Relaxed structures: Sc2In2AlN5

The Al and In atoms of Sc2In2AlN5 were arranged in different patterns on the sites that they share. All patterns used one cell of 20 atoms with 6 of these sites, and the atoms and the lattice relaxed.

Sc2In2AlN5 (R-3m), R-3m order with 0% unlike pairs, relaxed in r2SCAN (VASP):
{"group": "R-3m", "cell": {"a": 3.183, "c": 38.667}, "sites": [["Al", "3a", 0, 0, 0], ["In", "6c", 0, 0, 0.2022], ["N", "3b", 0, 0, 0.5], ["N", "6c", 0, 0, 0.0954], ["N", "6c", 0, 0, 0.3044], ["Sc", "6c", 0, 0, 0.396]]}

Sc2In2AlN5 (R-3m), R-3m order with 0% unlike pairs, relaxed in PBEsol (VASP):
{"group": "R-3m", "cell": {"a": 3.172, "c": 38.455}, "sites": [["Al", "3a", 0, 0, 0], ["In", "6c", 0, 0, 0.2024], ["N", "3b", 0, 0, 0.5], ["N", "6c", 0, 0, 0.0951], ["N", "6c", 0, 0, 0.3042], ["Sc", "6c", 0, 0, 0.3959]]}

Sc2In2AlN5 (R-3m), R-3m order with 25% unlike pairs, relaxed in r2SCAN (VASP):
{"group": "R-3m", "cell": {"a": 3.185, "c": 77.324}, "sites": [["Al", "6c", 0, 0, 0.1011], ["In", "3a", 0, 0, 0], ["In", "3b", 0, 0, 0.5], ["In", "6c", 0, 0, 0.4018], ["N", "6c", 0, 0, 0.0507], ["N", "6c", 0, 0, 0.1488], ["N", "6c", 0, 0, 0.2464], ["N", "6c", 0, 0, 0.3512], ["N", "6c", 0, 0, 0.4489], ["Sc", "6c", 0, 0, 0.2009], ["Sc", "6c", 0, 0, 0.2991]]}

Sc2In2AlN5 (R-3m), R-3m order with 25% unlike pairs, relaxed in PBEsol (VASP):
{"group": "R-3m", "cell": {"a": 3.175, "c": 76.875}, "sites": [["Al", "6c", 0, 0, 0.1012], ["In", "3a", 0, 0, 0], ["In", "3b", 0, 0, 0.5], ["In", "6c", 0, 0, 0.4017], ["N", "6c", 0, 0, 0.0505], ["N", "6c", 0, 0, 0.1487], ["N", "6c", 0, 0, 0.2464], ["N", "6c", 0, 0, 0.3513], ["N", "6c", 0, 0, 0.449], ["Sc", "6c", 0, 0, 0.2009], ["Sc", "6c", 0, 0, 0.2991]]}

Sc2In2AlN5 (R3m), R3m order with 25% unlike pairs, relaxed in r2SCAN (VASP):
{"group": "R3m", "cell": {"a": 3.185, "c": 38.66}, "sites": [["Al", "3a", 0, 0, 0.7991], ["In", "3a", 0, 0, 0.0013], ["In", "3a", 0, 0, 0.1976], ["N", "3a", 0, 0, 0.1033], ["N", "3a", 0, 0, 0.2987], ["N", "3a", 0, 0, 0.494], ["N", "3a", 0, 0, 0.7036], ["N", "3a", 0, 0, 0.8998], ["Sc", "3a", 0, 0, 0.4031], ["Sc", "3a", 0, 0, 0.5994]]}

Sc2In2AlN5 (R3m), R3m order with 25% unlike pairs, relaxed in PBEsol (VASP):
{"group": "R3m", "cell": {"a": 3.175, "c": 38.437}, "sites": [["Al", "3a", 0, 0, 0.7989], ["In", "3a", 0, 0, 0.0013], ["In", "3a", 0, 0, 0.1978], ["N", "3a", 0, 0, 0.103], ["N", "3a", 0, 0, 0.2985], ["N", "3a", 0, 0, 0.494], ["N", "3a", 0, 0, 0.7037], ["N", "3a", 0, 0, 0.9002], ["Sc", "3a", 0, 0, 0.403], ["Sc", "3a", 0, 0, 0.5995]]}

Sc2In2AlN5 (R3m), R3m order with 12% unlike pairs, relaxed in r2SCAN (VASP):
{"group": "R3m", "cell": {"a": 3.184, "c": 77.326}, "sites": [["Al", "3a", 0, 0, 0.9007], ["Al", "3a", 0, 0, 0.9989], ["In", "3a", 0, 0, 0.1], ["In", "3a", 0, 0, 0.3978], ["In", "3a", 0, 0, 0.5018], ["In", "3a", 0, 0, 0.5999], ["N", "3a", 0, 0, 0.0465], ["N", "3a", 0, 0, 0.1505], ["N", "3a", 0, 0, 0.2482], ["N", "3a", 0, 0, 0.3466], ["N", "3a", 0, 0, 0.4511], ["N", "3a", 0, 0, 0.5529], ["N", "3a", 0, 0, 0.651], ["N", "3a", 0, 0, 0.7488], ["N", "3a", 0, 0, 0.853], ["N", "3a", 0, 0, 0.9511], ["Sc", "3a", 0, 0, 0.2027], ["Sc", "3a", 0, 0, 0.3009], ["Sc", "3a", 0, 0, 0.6969], ["Sc", "3a", 0, 0, 0.8009]]}

Sc2In2AlN5 (R3m), R3m order with 12% unlike pairs, relaxed in PBEsol (VASP):
{"group": "R3m", "cell": {"a": 3.174, "c": 76.893}, "sites": [["Al", "3a", 0, 0, 0.0011], ["Al", "3a", 0, 0, 0.0994], ["In", "3a", 0, 0, 0.4], ["In", "3a", 0, 0, 0.4982], ["In", "3a", 0, 0, 0.6023], ["In", "3a", 0, 0, 0.9], ["N", "3a", 0, 0, 0.0487], ["N", "3a", 0, 0, 0.147], ["N", "3a", 0, 0, 0.2512], ["N", "3a", 0, 0, 0.3491], ["N", "3a", 0, 0, 0.4473], ["N", "3a", 0, 0, 0.5487], ["N", "3a", 0, 0, 0.6533], ["N", "3a", 0, 0, 0.7518], ["N", "3a", 0, 0, 0.8496], ["N", "3a", 0, 0, 0.9536], ["Sc", "3a", 0, 0, 0.1991], ["Sc", "3a", 0, 0, 0.3032], ["Sc", "3a", 0, 0, 0.6991], ["Sc", "3a", 0, 0, 0.7974]]}
